Relaxed structures: In2Ge2O7

A uniaxial stress strained In2Ge2O7 along [010]. Positive strain is tensile. The atoms and the rest of the lattice relaxed, so that the only stress is the imposed one.

In2Ge2O7 (C2/m), -2% uniaxial strain along [010], relaxed in PBEsol (VASP):
{"group": "C2/m", "cell": {"a": 6.703, "b": 8.692, "c": 4.988, "beta": 101.74}, "sites": [["Ge", "4i", 0.2369, 0, 0.4109], ["In", "4g", 0, 0.305, 0], ["O", "2c", 0, 0, 0.5], ["O", "4i", 0.0887, 0.5, 0.2726], ["O", "8j", 0.2423, 0.1684, 0.2151]]}

In2Ge2O7 (C2/m), -1% uniaxial strain along [010], relaxed in PBEsol (VASP):
{"group": "C2/m", "cell": {"a": 6.68, "b": 8.78, "c": 4.974, "beta": 101.9}, "sites": [["Ge", "4i", 0.2367, 0, 0.4085], ["In", "4g", 0, 0.306, 0], ["O", "2c", 0, 0, 0.5], ["O", "4i", 0.088, 0.5, 0.2731], ["O", "8j", 0.2414, 0.1675, 0.2136]]}

In2Ge2O7 (C2/m), +1% uniaxial strain along [010], relaxed in PBEsol (VASP):
{"group": "C2/m", "cell": {"a": 6.635, "b": 8.958, "c": 4.947, "beta": 102.22}, "sites": [["Ge", "4i", 0.2364, 0, 0.4037], ["In", "4g", 0, 0.308, 0], ["O", "2c", 0, 0, 0.5], ["O", "4i", 0.0864, 0.5, 0.2739], ["O", "8j", 0.2395, 0.1657, 0.2105]]}

In2Ge2O7 (C2/m), +2% uniaxial strain along [010], relaxed in PBEsol (VASP):
{"group": "C2/m", "cell": {"a": 6.612, "b": 9.046, "c": 4.933, "beta": 102.37}, "sites": [["Ge", "4i", 0.2364, 0, 0.4013], ["In", "4g", 0, 0.3088, 0], ["O", "2c", 0, 0, 0.5], ["O", "4i", 0.0856, 0.5, 0.2743], ["O", "8j", 0.2385, 0.1648, 0.2089]]}

In2Ge2O7 (C2/m), +2% uniaxial strain along [010], other dimensions held, relaxed in PBEsol (VASP):
{"group": "C2/m", "cell": {"a": 6.658, "b": 9.046, "c": 4.961, "beta": 102.07}, "sites": [["Ge", "4i", 0.2359, 0, 0.4025], ["In", "4g", 0, 0.3088, 0], ["O", "2c", 0, 0, 0.5], ["O", "4i", 0.0872, 0.5, 0.275], ["O", "8j", 0.2384, 0.1643, 0.2081]]}
